Relaxed structures: InAuSb2

In InAuSb2, one Au atom in 9 was replaced by Ga or Hg. All runs used one cell of 36 atoms, in which the atoms and the lattice relaxed.

InAuSb2 (P3m1), relaxed in r2SCAN (VASP):
{"group": "P3m1", "cell": {"a": 4.336, "c": 7.786}, "sites": [["Au", "1a", 0, 0, 0.4936], ["In", "1b", "1/3", "2/3", 0.9857], ["Sb", "1a", 0, 0, 0.1497], ["Sb", "1b", "1/3", "2/3", 0.6208]]}

Ga substituting for Au in InAuSb2 (P3m1), 1 in 9, relaxed in r2SCAN (VASP):
{"group": "R3m", "cell": {"a": 13.112, "c": 23.075}, "sites": [["Au", "3a", 0, 0, 0.163], ["Au", "3a", 0, 0, 0.5034], ["Au", "18c", 0.0007, 0.3296, 0.1648], ["Ga", "3a", 0, 0, 0.8342], ["In", "9b", 0.2201, 0.1101, 0.3307], ["In", "9b", 0.2209, 0.1105, 0.9925], ["In", "9b", 0.2215, 0.4431, 0.3311], ["Sb", "3a", 0, 0, 0.0473], ["Sb", "3a", 0, 0, 0.3861], ["Sb", "3a", 0, 0, 0.7174], ["Sb", "9b", 0.2195, 0.1098, 0.207], ["Sb", "9b", 0.22, 0.44, 0.5364], ["Sb", "9b", 0.2211, 0.4422, 0.2078], ["Sb", "18c", 0.0032, 0.3355, 0.7155]]}

Ga substituting for Au in InAuSb2 (P3m1), 1 in 9, relaxed in PBEsol (VASP):
{"group": "R3m", "cell": {"a": 12.938, "c": 23.195}, "sites": [["Au", "3a", 0, 0, 0.1626], ["Au", "3a", 0, 0, 0.5033], ["Au", "18c", 0.0015, 0.3295, 0.1642], ["Ga", "3a", 0, 0, 0.8343], ["In", "9b", 0.2192, 0.1096, 0.3297], ["In", "9b", 0.2202, 0.1101, 0.9909], ["In", "9b", 0.2212, 0.4424, 0.3305], ["Sb", "3a", 0, 0, 0.0486], ["Sb", "3a", 0, 0, 0.388], ["Sb", "3a", 0, 0, 0.7184], ["Sb", "9b", 0.2192, 0.4383, 0.5362], ["Sb", "9b", 0.2194, 0.1097, 0.2075], ["Sb", "9b", 0.2212, 0.4424, 0.2085], ["Sb", "18c", 0.0041, 0.3366, 0.7166]]}

Hg substituting for Au in InAuSb2 (P3m1), 1 in 9, relaxed in r2SCAN (VASP):
{"group": "R3m", "cell": {"a": 13.107, "c": 23.26}, "sites": [["Au", "3a", 0, 0, 0.1605], ["Au", "3a", 0, 0, 0.4978], ["Au", "18c", 0.0018, 0.3402, 0.831], ["Hg", "3a", 0, 0, 0.8387], ["In", "9b", 0.2206, 0.4412, 0.6619], ["In", "9b", 0.2207, 0.1104, 0.3275], ["In", "9b", 0.222, 0.4441, 0.3314], ["Sb", "3a", 0, 0, 0.0455], ["Sb", "3a", 0, 0, 0.3829], ["Sb", "3a", 0, 0, 0.7162], ["Sb", "9b", 0.2117, 0.4235, 0.5407], ["Sb", "9b", 0.2191, 0.1096, 0.2048], ["Sb", "9b", 0.2197, 0.1099, 0.5422], ["Sb", "18c", 0.002, 0.3335, 0.0494]]}

Hg substituting for Au in InAuSb2 (P3m1), 1 in 9, relaxed in PBEsol (VASP):
{"group": "R3m", "cell": {"a": 12.93, "c": 23.377}, "sites": [["Au", "3a", 0, 0, 0.1593], ["Au", "3a", 0, 0, 0.498], ["Au", "18c", 0.0022, 0.3408, 0.8305], ["Hg", "3a", 0, 0, 0.8388], ["In", "9b", 0.2197, 0.1099, 0.3265], ["In", "9b", 0.2203, 0.4407, 0.6604], ["In", "9b", 0.222, 0.444, 0.3308], ["Sb", "3a", 0, 0, 0.046], ["Sb", "3a", 0, 0, 0.3848], ["Sb", "3a", 0, 0, 0.718], ["Sb", "9b", 0.2118, 0.4236, 0.5405], ["Sb", "9b", 0.2184, 0.1092, 0.2053], ["Sb", "9b", 0.2198, 0.1099, 0.543], ["Sb", "18c", 0.0025, 0.3335, 0.0504]]}
